Relaxed structures: SnS2

Sheets with different numbers of (0001) layers were taken from layered SnS2, stacked as in the bulk. Each sheet stands free in vacuum, and its atoms and in-plane lattice relaxed.

A sheet of SnS2 (P-3m1), 1 layer, relaxed in rVV10:
3
Lattice="3.7254 0 0 -1.8627 3.2263 0 0 0 15.9791" pbc="T T F"
S 1.863 1.075 6.495
Sn 0 0 7.99
S 0 2.151 9.484

A sheet of SnS2 (P-3m1), 2 layers, relaxed in rVV10:
6
Lattice="3.7329 0 0 -1.8664 3.2328 0 0 0 21.8146" pbc="T T F"
S 1.866 1.078 6.489
Sn 0 0 7.981
S 0 2.155 9.474
S 1.866 1.078 12.341
Sn 0 0 13.834
S 0 2.155 15.326

A sheet of SnS2 (P-3m1), 3 layers, relaxed in rVV10:
9
Lattice="3.7357 0 0 -1.8678 3.2352 0 0 0 27.65" pbc="T T F"
S 1.868 1.078 6.482
Sn 0 0 7.973
S 0 2.157 9.465
S 1.868 1.078 12.333
Sn 0 0 13.825
S 0 2.157 15.317
S 1.868 1.078 18.185
Sn 0 0 19.677
S 0 2.157 21.168

A sheet of SnS2 (P-3m1), 4 layers, relaxed in rVV10:
12
Lattice="3.7373 0 0 -1.8687 3.2366 0 0 0 33.4854" pbc="T T F"
S 1.869 1.079 6.481
Sn 0 0 7.971
S 0 2.158 9.463
S 1.869 1.079 12.328
Sn 0 0 13.819
S 0 2.158 15.31
S 1.869 1.079 18.176
Sn 0 0 19.667
S 0 2.158 21.158
S 1.869 1.079 24.023
Sn 0 0 25.514
S 0 2.158 27.005
